Relaxed structures: CsAu

A uniaxial stress strained CsAu along [111]. Positive strain is tensile. The atoms and the rest of the lattice relaxed, so that the only stress is the imposed one.

CsAu (Pm-3m), relaxed in LDA (VASP):
{"group": "Pm-3m", "cell": {"a": 4.056}, "sites": [["Au", "1b", 0.5, 0.5, 0.5], ["Cs", "1a", 0, 0, 0]]}

CsAu (Pm-3m), relaxed in optB88-vdW (SIESTA):
{"group": "Pm-3m", "cell": {"a": 4.219}, "sites": [["Au", "1b", 0.5, 0.5, 0.5], ["Cs", "1a", 0, 0, 0]]}

CsAu (Pm-3m), -0.75% uniaxial strain along [111], relaxed in LDA (VASP):
{"group": "R-3m", "cell": {"a": 5.745, "c": 6.973}, "sites": [["Au", "3b", 0, 0, 0.5], ["Cs", "3a", 0, 0, 0]]}

CsAu (Pm-3m), -0.75% uniaxial strain along [111], relaxed in PBE (GPAW):
{"group": "R-3m", "cell": {"a": 6.196, "c": 7.518}, "sites": [["Au", "3b", 0, 0, 0.5], ["Cs", "3a", 0, 0, 0]]}

CsAu (Pm-3m), -0.75% uniaxial strain along [111], relaxed in optB88-vdW (SIESTA):
{"group": "R-3m", "cell": {"a": 5.977, "c": 7.253}, "sites": [["Au", "3b", 0, 0, 0.5], ["Cs", "3a", 0, 0, 0]]}

CsAu (Pm-3m), -1.5% uniaxial strain along [111], relaxed in LDA (VASP):
{"group": "R-3m", "cell": {"a": 5.755, "c": 6.92}, "sites": [["Au", "3b", 0, 0, 0.5], ["Cs", "3a", 0, 0, 0]]}

CsAu (Pm-3m), -1.5% uniaxial strain along [111], relaxed in PBE (GPAW):
{"group": "R-3m", "cell": {"a": 6.207, "c": 7.462}, "sites": [["Au", "3b", 0, 0, 0.5], ["Cs", "3a", 0, 0, 0]]}

CsAu (Pm-3m), -1.5% uniaxial strain along [111], relaxed in optB88-vdW (SIESTA):
{"group": "R-3m", "cell": {"a": 5.986, "c": 7.198}, "sites": [["Au", "3b", 0, 0, 0.5], ["Cs", "3a", 0, 0, 0]]}

CsAu (Pm-3m), -2.25% uniaxial strain along [111], relaxed in LDA (VASP):
{"group": "R-3m", "cell": {"a": 5.764, "c": 6.867}, "sites": [["Au", "3b", 0, 0, 0.5], ["Cs", "3a", 0, 0, 0]]}

CsAu (Pm-3m), -2.25% uniaxial strain along [111], relaxed in PBE (GPAW):
{"group": "R-3m", "cell": {"a": 6.218, "c": 7.405}, "sites": [["Au", "3b", 0, 0, 0.5], ["Cs", "3a", 0, 0, 0]]}

CsAu (Pm-3m), -2.25% uniaxial strain along [111], relaxed in optB88-vdW (SIESTA):
{"group": "R-3m", "cell": {"a": 5.995, "c": 7.143}, "sites": [["Au", "3b", 0, 0, 0.5], ["Cs", "3a", 0, 0, 0]]}

CsAu (Pm-3m), -2.25% uniaxial strain along [111], other dimensions held, relaxed in LDA (VASP):
{"group": "R-3m", "cell": {"a": 5.736, "c": 6.867}, "sites": [["Au", "3b", 0, 0, 0.5], ["Cs", "3a", 0, 0, 0]]}

CsAu (Pm-3m), -2.25% uniaxial strain along [111], other dimensions held, relaxed in PBE (GPAW):
{"group": "R-3m", "cell": {"a": 6.185, "c": 7.405}, "sites": [["Au", "3b", 0, 0, 0.5], ["Cs", "3a", 0, 0, 0]]}

CsAu (Pm-3m), -2.25% uniaxial strain along [111], other dimensions held, relaxed in optB88-vdW (SIESTA):
{"group": "R-3m", "cell": {"a": 5.966, "c": 7.143}, "sites": [["Au", "3b", 0, 0, 0.5], ["Cs", "3a", 0, 0, 0]]}
